Relaxed structures: Sb4Te3Se3

Films of Sb4Te3Se3 with (010) faces were cut to different thicknesses. Each has the bulk's composition, and bare surfaces. Indices refer to the conventional cell of the ordered crystal (Cm). The in-plane lattice was held at the bulk's, and all atoms relaxed.

The (010) surface of Sb4Te3Se3 (Cm), 4.1 Å film, relaxed in LDA (VASP):
20
Lattice="7.1204 0.0004 0 -2.7211 19.2288 0 0 0 15.0646" pbc="T T F"
Te 3.489 0.051 5.643
Sb 3.741 17.655 5.676
Te -1.308 15.66 5.787
Sb 0.622 1.941 6.092
Se 5.573 3.389 6.481
Se 2.47 15.921 7.055
Te 0.687 13.072 7.153
Sb 2.924 11.285 7.256
Se -1.335 9.572 7.398
Sb 0.214 17.214 7.46
Sb 1.575 7.6 7.605
Se -2.696 19.187 7.667
Sb 4.285 1.671 7.808
Te 2.048 3.458 7.912
Se 3.83 6.306 8.009
Se 4.212 13.004 8.583
Sb -0.739 11.555 8.972
Te 0.052 6.046 9.278
Sb 5.102 8.041 9.388
Te 2.128 9.666 9.422

The (010) surface of Sb4Te3Se3 (Cm), 6.2 Å film, relaxed in LDA (VASP):
30
Lattice="7.1204 0.0004 0 -2.7211 19.2288 0 0 0 17.1292" pbc="T T F"
Te 1.444 13.789 5.652
Te -1.788 15.09 5.704
Sb 4.08 12.551 6.196
Sb 2.644 16.307 6.235
Te 0.057 18.161 6.378
Se 4.14 7.301 6.645
Sb 1.979 8.557 6.606
Se -0.663 10.667 6.631
Sb 0.128 0.98 6.65
Se 5.126 2.337 6.674
Sb 3.936 0.803 8.565
Te 1.611 2.599 8.565
Te 0.531 6.964 8.565
Sb 5.371 8.858 8.565
Te 2.753 10.547 8.565
Sb 0.125 12.231 8.565
Se 4.65 13.593 8.565
Se 1.925 15.262 8.565
Sb -0.681 16.52 8.565
Se 3.834 18.424 8.565
Sb 0.128 0.98 10.479
Se 5.126 2.337 10.455
Se 4.14 7.301 10.484
Sb 1.979 8.557 10.523
Se -0.663 10.667 10.498
Te 0.057 18.161 10.751
Sb 4.08 12.551 10.933
Sb 2.644 16.307 10.894
Te -1.788 15.09 11.425
Te 1.444 13.789 11.477

The (010) surface of Sb4Te3Se3 (Cm), 8.3 Å film, relaxed in LDA (VASP):
40
Lattice="7.1204 0.0004 0 -2.7211 19.2288 0 0 0 19.1937" pbc="T T F"
Se 5.783 1.495 3.702
Sb 0.762 0.017 4.381
Te 2.103 2.365 4.995
Te 0.777 17.655 5.258
Sb 4.533 1.071 5.897
Sb 3.535 16.21 6.198
Se 4.386 18.652 6.87
Se 3.589 8.196 7.1
Se 5.824 3.579 7.398
Te -1.64 14.509 7.518
Sb 1.35 9.476 7.639
Sb -0.172 16.941 7.906
Sb 0.948 2.186 8.005
Te -0.012 7.147 8.287
Se 2.167 15.705 8.349
Te 2.414 4.556 8.355
Se -1.349 11.158 8.71
Te 3.551 0.572 8.921
Sb 4.828 8.709 9.288
Sb 3.338 12.866 9.522
Sb 4.699 3.252 9.672
Sb 3.467 18.324 9.905
Te 2.191 10.186 10.273
Se 0.012 1.543 10.484
Se 3.528 6.09 10.845
Te 1.053 14.171 10.838
Te -1.372 16.761 10.906
Sb -0.412 11.8 11.189
Sb 1.189 7.327 11.288
Sb -0.011 19.091 11.554
Te -0.279 4.894 11.676
Se 4.463 13.193 11.796
Se 2.228 17.81 12.094
Se 5.747 9.038 12.324
Sb 4.895 6.595 12.995
Sb 3.173 10.685 13.297
Te 2.137 8.04 13.935
Te 0.742 11.979 14.199
Sb -0.599 9.632 14.812
Se 4.422 11.109 15.492
